Relaxed structures: Zr4NiCu

Films of Zr4NiCu with (100) faces were cut to different thicknesses. Each has the bulk's composition, and bare surfaces. The in-plane lattice was held at the bulk's, and all atoms relaxed.

The (100) surface of Zr4NiCu (I422), 6.5 Å film, relaxed in r2SCAN:
12
Lattice="5.1724 0 0 0 6.5746 0 0 0 18.3573" pbc="T T F"
Zr 1.372 1.196 6.727
Zr 3.8 5.379 6.727
Cu 0 3.287 7.463
Ni 2.586 3.287 7.503
Zr 3.903 1.061 8.617
Zr 1.27 5.513 8.617
Zr 1.316 2.226 9.74
Zr 3.856 4.349 9.74
Ni 0 0 10.855
Cu 2.586 0 10.895
Zr 3.958 2.091 11.63
Zr 1.214 4.483 11.63

The (100) surface of Zr4NiCu (I422), 6.5 Å film, relaxed in PBEsol:
12
Lattice="5.0651 0 0 0 6.5286 0 0 0 18.3573" pbc="T T F"
Zr 1.338 1.152 6.758
Zr 3.727 5.376 6.758
Cu 0 3.264 7.453
Ni 2.533 3.264 7.493
Zr 3.821 1.073 8.626
Zr 1.245 5.456 8.626
Zr 1.288 2.191 9.731
Zr 3.777 4.337 9.731
Ni 0 0 10.864
Cu 2.533 0 10.904
Zr 3.87 2.112 11.599
Zr 1.195 4.417 11.599

The (100) surface of Zr4NiCu (I422), 9.8 Å film, relaxed in r2SCAN:
18
Lattice="5.1724 0 0 0 6.5746 0 0 0 21.6217" pbc="T T F"
Zr 1.38 1.2 6.693
Zr 3.792 5.375 6.693
Cu 0 3.287 7.485
Ni 2.586 3.287 7.564
Zr 3.908 1.047 8.573
Zr 1.265 5.528 8.573
Zr 1.288 2.209 9.756
Zr 3.884 4.366 9.756
Ni 0 0 10.811
Cu 2.586 0 10.811
Zr 3.884 2.209 11.865
Zr 1.288 4.366 11.865
Zr 1.265 1.047 13.049
Zr 3.908 5.528 13.049
Cu 0 3.287 14.136
Ni 2.586 3.287 14.058
Zr 3.792 1.2 14.928
Zr 1.38 5.375 14.928

The (100) surface of Zr4NiCu (I422), 9.8 Å film, relaxed in PBEsol:
18
Lattice="5.0651 0 0 0 6.5286 0 0 0 21.6217" pbc="T T F"
Zr 1.347 1.154 6.734
Zr 3.718 5.375 6.734
Cu 0 3.264 7.494
Ni 2.533 3.264 7.569
Zr 3.826 1.048 8.598
Zr 1.24 5.481 8.598
Zr 1.264 2.199 9.764
Zr 3.801 4.33 9.764
Ni 0 0 10.811
Cu 2.533 0 10.811
Zr 3.801 2.199 11.857
Zr 1.264 4.33 11.857
Zr 1.24 1.048 13.024
Zr 3.826 5.481 13.024
Cu 0 3.264 14.128
Ni 2.533 3.264 14.052
Zr 3.718 1.154 14.888
Zr 1.347 5.375 14.888

The (100) surface of Zr4NiCu (I422), 13.1 Å film, relaxed in r2SCAN:
24
Lattice="5.1724 0 0 0 6.5746 0 0 0 24.8862" pbc="T T F"
Zr 1.38 1.191 6.695
Zr 3.792 5.384 6.695
Cu 0 3.287 7.471
Ni 2.586 3.287 7.549
Zr 3.907 1.04 8.581
Zr 1.266 5.534 8.581
Zr 1.301 2.225 9.73
Zr 3.871 4.35 9.73
Cu 2.586 0 10.82
Ni 0 0 10.863
Zr 3.899 2.2 11.834
Zr 1.273 4.375 11.834
Zr 1.313 1.088 13.053
Zr 3.859 5.487 13.053
Ni 2.586 3.287 14.023
Cu 0 3.287 14.066
Zr 3.887 1.063 15.156
Zr 1.285 5.512 15.156
Zr 1.321 2.247 16.305
Zr 3.852 4.328 16.305
Ni 0 0 17.337
Cu 2.586 0 17.415
Zr 3.967 2.096 18.192
Zr 1.206 4.478 18.192

The (100) surface of Zr4NiCu (I422), 13.1 Å film, relaxed in PBEsol:
24
Lattice="5.0651 0 0 0 6.5286 0 0 0 24.8862" pbc="T T F"
Zr 1.349 1.147 6.746
Zr 3.716 5.381 6.746
Cu 0 3.264 7.488
Ni 2.533 3.264 7.564
Zr 3.826 1.043 8.618
Zr 1.239 5.485 8.618
Zr 1.274 2.209 9.751
Zr 3.791 4.32 9.751
Cu 2.533 0 10.835
Ni 0 0 10.874
Zr 3.819 2.193 11.83
Zr 1.246 4.335 11.83
Zr 1.286 1.071 13.056
Zr 3.779 5.458 13.056
Ni 2.533 3.264 14.012
Cu 0 3.264 14.051
Zr 3.807 1.056 15.135
Zr 1.258 5.473 15.135
Zr 1.294 2.221 16.268
Zr 3.771 4.308 16.268
Ni 0 0 17.322
Cu 2.533 0 17.398
Zr 3.882 2.117 18.14
Zr 1.183 4.412 18.14
